Trigonal TiTaRu4Al2 from first principles

The starting structure is that of TaRu2Al (Fm-3m), with half of the Ta replaced by Ti in one ordered arrangement.

Method
We optimised the atoms and lattice with plane-wave PBEsol, keeping the symmetry. For comparison we relaxed it with the machine-learned potential PET-OMAD-S.

Computing times, on virtual CPUs of a shared Intel Xeon (Granite Rapids) server
Method | k-points | One run
PBEsol | 10×10×10 | 68 s on 2 CPUs
r2SCAN | 10×10×10 | 4.2 min on 1 CPU
PET-OMAD-S | n/a | under 1 s on 1 CPU
One run is the wall time to compute the 8-atom cell from scratch, at fixed geometry with those k-points, plus any analysis of its bands, orbitals and charges, which differs between methods.

The density of states is a broadened average over interpolated bands, and can be 20% or more from the value at the Fermi level itself.

Structure
The crystal is trigonal, R-3m (No. 166, hexagonal axes), with a = 4.298 Å, c = 21.043 Å. Its sites are Al 6c (0, 0, 0.2515); Ti 3a (0, 0, 0); Ru 6c (0, 0, 0.3748), 6c (0, 0, 0.1248); Ta 3b (0, 0, 1/2).

Properties
Formation energy (eV/atom): PBEsol gives −0.734, PET-OMAD-S gives −0.755
Volume per atom (Å³): PBEsol gives 14.03, PET-OMAD-S gives 13.99
Bulk modulus (GPa): PBEsol gives 242, PET-OMAD-S gives 218
Density of states at E_F (states/eV per atom): PBEsol gives 0.56
Shear modulus (GPa): PBEsol gives 113, PET-OMAD-S gives 114
Debye temperature from elasticity (K): PBEsol gives 459, PET-OMAD-S gives 460
Highest phonon at Γ (cm⁻¹): PBEsol gives 324, PET-OMAD-S gives 318

It has no band gap in PBEsol, and the states at the Fermi level are mainly Ru d.

Stability
At 0 K, PBEsol finds no imaginary vibration at the zone centre.